Relaxed structures from a DFT study of Nb on Hf's site in HfO2 (P42/nmc)

They can include metastable forms and reference structures, such as a clean host or a free molecule. Learned potentials proposed many of the starting structures, and made any amorphous part.

A periodic cell (Hf19NbO40, net moment 1 μB), relaxed in DD-RSH-CAM:
60
Lattice="3.5764 7.1528 -5.2019 3.5764 7.1528 5.2019 7.1528 -3.5764 -5.2019" pbc="T T T"
O 9.826 2.692 -8.08
O 8.057 4.491 -7.528
Hf 6.268 4.465 -6.514
Hf 9.864 4.477 -6.488
O 6.249 2.698 -5.48
O 9.852 2.674 -5.479
O 6.29 6.25 -5.49
O 9.81 6.289 -5.473
O 13.388 9.855 -5.473
O 8.024 0.913 -4.933
O 4.454 4.488 -4.933
O 8.077 4.46 -4.933
O 11.686 8.019 -4.93
O 8.014 8.07 -4.915
Hf 8.066 -0.876 -3.948
Hf 4.463 2.679 -3.938
Hf 8.051 2.686 -3.871
Hf 8.035 6.25 -3.949
Hf 4.486 6.259 -3.871
Hf 11.587 6.268 -3.858
Hf 8.037 9.844 -3.87
Hf 11.627 9.839 -3.923
O 6.312 -0.945 -2.865
O 2.686 2.657 -2.897
O 6.244 2.704 -2.878
O 9.857 2.663 -2.878
O 6.299 6.194 -2.878
O 9.788 6.318 -2.864
O 9.852 9.83 -2.879
O 6.226 9.905 -2.878
O 4.493 0.87 -2.323
O 8.037 0.939 -2.326
O 8.066 4.431 -2.326
O 4.458 4.475 -2.333
O 4.529 7.938 -2.296
O 11.622 8.032 -2.327
O 7.997 8.161 -2.297
O 8.069 11.623 -2.333
Hf 2.685 0.898 -1.306
Hf 6.269 0.914 -1.303
Hf 2.681 4.484 -1.314
Hf 6.255 4.481 -1.313
Hf 9.833 4.459 -1.3
Hf 9.816 8.049 -1.287
Nb 6.264 8.051 -1.297
Hf 6.271 11.621 -1.312
O 2.66 2.699 -0.288
O 6.294 2.671 -0.272
O 9.871 6.237 -0.271
O 6.149 6.313 -0.313
O 6.378 9.788 -0.313
O 0.935 0.88 0.288
O 4.495 4.461 0.269
O 7.995 4.507 0.271
O 8.113 8.006 0.275
O 4.411 8.094 0.277
Hf 4.484 6.268 1.266
Hf 8.089 6.257 1.344
O 6.262 6.292 2.305
O 4.455 8.079 2.88

A periodic cell (Hf19NbO40, charge -1, net moment 2 μB), relaxed in DD-RSH-CAM:
60
Lattice="3.5764 7.1528 -5.2019 3.5764 7.1528 5.2019 7.1528 -3.5764 -5.2019" pbc="T T T"
O 9.832 2.641 -8.091
O 8.074 4.482 -7.523
Hf 6.289 4.475 -6.483
Hf 9.872 4.477 -6.507
O 6.286 2.674 -5.5
O 9.811 2.687 -5.501
O 6.274 6.27 -5.451
O 9.818 6.271 -5.513
O 13.423 9.812 -5.487
O 8.042 8.06 -4.967
O 8.064 0.882 -4.909
O 4.514 4.468 -4.902
O 8.029 4.478 -4.908
O 11.588 8.049 -4.918
Hf 8.058 -0.924 -3.908
Hf 4.446 2.673 -3.902
Hf 8.051 2.68 -3.904
Hf 11.637 6.25 -3.917
Hf 4.479 6.272 -3.892
Hf 8.042 6.284 -3.91
Hf 8.044 9.819 -3.892
Hf 11.624 9.833 -3.905
O 6.264 -0.85 -2.905
O 6.252 2.665 -2.897
O 9.848 2.702 -2.897
O 9.834 6.212 -2.905
O 9.842 9.875 -2.887
O 2.67 2.677 -2.838
O 6.261 6.205 -2.841
O 6.262 9.886 -2.841
O 4.46 0.907 -2.356
O 4.442 8.044 -2.422
O 8.079 8.046 -2.421
O 8.056 0.925 -2.306
O 4.457 4.45 -2.296
O 8.041 4.441 -2.307
O 11.603 8.034 -2.32
O 8.064 11.643 -2.295
Hf 2.687 0.891 -1.301
Hf 6.255 0.916 -1.322
Hf 9.845 4.443 -1.325
Hf 2.659 4.464 -1.28
Hf 6.251 4.502 -1.294
Nb 6.26 8.045 -1.3
Hf 9.803 8.037 -1.306
Hf 6.27 11.587 -1.294
O 2.669 2.667 -0.25
O 6.253 2.701 -0.285
O 9.857 6.241 -0.309
O 6.261 6.226 -0.184
O 6.263 9.863 -0.183
O 0.9 0.879 0.233
O 4.421 8.046 0.237
O 8.101 8.043 0.237
O 4.43 4.469 0.301
O 8.087 4.464 0.282
Hf 4.5 6.264 1.3
Hf 8.035 6.262 1.286
O 6.274 6.264 2.363
O 4.489 8.035 2.846
